Monoclinic InAl4As2Sb3 from first principles

The starting structure is that of AlSb (F-43m), with 2/5 of the Sb replaced by As and 1/5 of the Al replaced by In in one ordered arrangement.

How was it computed?
HSE06: hybrid DFT (our DFT code), gave the structure
G0W0@PBE: many-body GW (VASP), at the HSE06 geometry

Computing times, on virtual CPUs of a shared AMD EPYC server
Method | k-points | One run
HSE06 (our DFT code) | 6×6×6 | 90 s on 8 CPUs
HSE06 (VASP) | 4×4×4 | not given
r2SCAN (our DFT code) | 6×6×6 | 2.3 min on 2 CPUs
rMS-RPBEl (VASP) | 6×6×6 | not given
r2SCAN+SOC (our DFT code) | 6×6×6 | 2.3 min on 4 CPUs
HSE12 (our DFT code) | 4×4×4 | 2 min on 2 CPUs
G0W0@PBE (VASP) | 4×4×4 | not given
One run is the wall time to compute the 10-atom cell from scratch, at fixed geometry with those k-points, plus any analysis of its bands, orbitals and charges, which differs between methods. Semilocal runs correct the energies, forces and stresses of HSE06 (VASP) for a coarse k-mesh, and a single run's time leaves them out.

The G0W0@PBE gap is rough, as its basis and k-mesh aren't fully converged. Spin-orbit coupling is left out of the properties listed below, though the crystal holds Sb.

Where are the atoms?
data_InAl4As2Sb3
_symmetry_space_group_name_H-M 'Cm'
_symmetry_Int_Tables_number 8
_cell_length_a 14.116
_cell_length_b 4.276
_cell_length_c 10.477
_cell_angle_alpha 90
_cell_angle_beta 119.44
_cell_angle_gamma 90
loop_
_atom_site_label
_atom_site_fract_x
_atom_site_fract_y
_atom_site_fract_z
Al1 0.9835 0 0.9752
Al2 0.2004 0 0.8208
Al3 0.7977 0 0.1853
Al4 0.4152 0 0.6177
As1 0.7967 0 0.9483
As2 0.0043 0 0.7517
In1 0.6042 0 0.3993
Sb1 0.5913 0 0.1245
Sb2 0.2157 0 0.5784
Sb3 0.391 0 0.3486

What does the calculation predict?
Band gap (eV): HSE06 gives 1.45, G0W0@PBE gives 1.33
Formation energy (eV/atom): HSE06 gives −0.368
Volume per atom (Å³): HSE06 gives 27.53

In HSE06 the gap is indirect; the valence edge is mainly Sb p. Local-orbital LDA in the program CP2K disagrees on the band gap, giving 0.76 eV. PBEsol in our DFT code disagrees on the band gap, giving 0.80 eV.

What is known of its stability?
At 0 K, PBEsol in our DFT code finds no imaginary vibration at the zone centre.